Relaxed structures: Ta2Co3Al3

In Ta2Co3Al3, one Co atom in 12 (next to 4 Al, 4 Co and 4 Ta) was replaced by Cu, Ga or Pt. All runs used one cell of 32 atoms, in which the atoms and the lattice relaxed.

Cu substituting for Co (next to 4 Al, 4 Co and 4 Ta) in Ta2Co3Al3 (P-4m2), 1 in 12, spin-polarized, relaxed in PBEsol (doubtful):
{"group": "I-4m2", "cell": {"a": 7.517, "c": 15.342}, "sites": [["Al", "2c", 0, 0.5, 0.25], ["Al", "2d", 0, 0.5, 0.75], ["Al", "4e", 0, 0, 0.2456], ["Al", "8i", 0, 0.2502, 0.3775], ["Al", "8i", 0, 0.2559, 0.8797], ["Co", "2b", 0, 0, 0.5], ["Co", "4f", 0, 0.5, 0.5007], ["Co", "8i", 0, 0.2468, 0.6273], ["Co", "8i", 0, 0.2512, 0.1225], ["Cu", "2a", 0, 0, 0], ["Ta", "8g", 0.2449, 0.2449, 0.5], ["Ta", "8h", 0.25, 0.25, 0.75]]}

Ga substituting for Co (next to 4 Al, 4 Co and 4 Ta) in Ta2Co3Al3 (P-4m2), 1 in 12, spin-polarized, relaxed in PBEsol (doubtful):
{"group": "I-4m2", "cell": {"a": 7.549, "c": 15.321}, "sites": [["Al", "2c", 0, 0.5, 0.25], ["Al", "2d", 0, 0.5, 0.75], ["Al", "4e", 0, 0, 0.2446], ["Al", "8i", 0, 0.2475, 0.3775], ["Al", "8i", 0, 0.2684, 0.8788], ["Co", "2b", 0, 0, 0.5], ["Co", "4f", 0, 0.5, 0.0019], ["Co", "8i", 0, 0.2448, 0.6266], ["Co", "8i", 0, 0.2503, 0.1247], ["Ga", "2a", 0, 0, 0], ["Ta", "8g", 0.2445, 0.2445, 0.5], ["Ta", "8h", 0.2497, 0.2503, 0.75]]}

Ga substituting for Co (next to 4 Al, 4 Co and 4 Ta) in Ta2Co3Al3 (P-4m2), 1 in 12, spin-polarized, relaxed in HSE06 (doubtful):
{"group": "I-4m2", "cell": {"a": 7.779, "c": 15.462}, "sites": [["Al", "2c", 0, 0.5, 0.25], ["Al", "2d", 0, 0.5, 0.75], ["Al", "4e", 0, 0, 0.2494], ["Al", "8i", 0, 0.2502, 0.3794], ["Al", "8i", 0, 0.2578, 0.877], ["Co", "2b", 0, 0, 0.5], ["Co", "4f", 0, 0.5, 0.0002], ["Co", "8i", 0, 0.2491, 0.6235], ["Co", "8i", 0, 0.251, 0.1253], ["Ga", "2a", 0, 0, 0], ["Ta", "8g", 0.2496, 0.2496, 0], ["Ta", "8h", 0.2493, 0.2507, 0.25]]}

Pt substituting for Co (next to 4 Al, 4 Co and 4 Ta) in Ta2Co3Al3 (P-4m2), 1 in 12, spin-polarized, relaxed in PBEsol:
{"group": "I-4m2", "cell": {"a": 7.534, "c": 15.362}, "sites": [["Al", "2c", 0, 0.5, 0.25], ["Al", "2d", 0, 0.5, 0.75], ["Al", "4e", 0, 0, 0.2472], ["Al", "8i", 0, 0.25, 0.3766], ["Al", "8i", 0, 0.2593, 0.8799], ["Co", "2b", 0, 0, 0.5], ["Co", "4f", 0, 0.5, 0.002], ["Co", "8i", 0, 0.2481, 0.6243], ["Co", "8i", 0, 0.2542, 0.1281], ["Pt", "2a", 0, 0, 0], ["Ta", "8g", 0.2413, 0.2413, 0.5], ["Ta", "8h", 0.2485, 0.2515, 0.75]]}
